Relaxed structures: NbC

In NbC, every Nb atom was replaced by Ti, Zr, Mo or Ta. Each began in the structure of NbC, and the atoms and the lattice relaxed within its symmetry.

NbC (Fm-3m), relaxed in PW91 (GPAW):
{"group": "Fm-3m", "cell": {"a": 4.479}, "sites": [["C", "4b", 0, 0, 0.5], ["Nb", "4a", 0, 0, 0]]}

TiC (Fm-3m), relaxed in PW91 (GPAW):
{"group": "Fm-3m", "cell": {"a": 4.335}, "sites": [["C", "4b", 0, 0, 0.5], ["Ti", "4a", 0, 0, 0]]}

MoC (Fm-3m), unstable to distortion according to a learned potential, relaxed in PBEsol (VASP):
{"group": "Fm-3m", "cell": {"a": 4.334}, "sites": [["C", "4b", 0, 0, 0.5], ["Mo", "4a", 0, 0, 0]]}

MoC (Fm-3m), unstable to distortion according to a learned potential, relaxed in PW91 (GPAW):
{"group": "Fm-3m", "cell": {"a": 4.367}, "sites": [["C", "4b", 0, 0, 0.5], ["Mo", "4a", 0, 0, 0]]}

TaC (Fm-3m), relaxed in PW91 (GPAW):
{"group": "Fm-3m", "cell": {"a": 4.479}, "sites": [["C", "4b", 0, 0, 0.5], ["Ta", "4a", 0, 0, 0]]}

MoC (Fm-3m), held on the lattice of NbC, spin-polarized, relaxed in PBEsol (VASP):
{"group": "Fm-3m", "cell": {"a": 4.448}, "sites": [["C", "4b", 0, 0, 0.5], ["Mo", "4a", 0, 0, 0]]}

MoC (Fm-3m), held on the lattice of NbC, spin-polarized, relaxed in PW91 (GPAW):
{"group": "Fm-3m", "cell": {"a": 4.479}, "sites": [["C", "4b", 0, 0, 0.5], ["Mo", "4a", 0, 0, 0]]}

MoC (Fm-3m), held on the lattice of NbC, spin-polarized, relaxed in r2SCAN (VASP):
{"group": "Fm-3m", "cell": {"a": 4.481}, "sites": [["C", "4b", 0, 0, 0.5], ["Mo", "4a", 0, 0, 0]]}
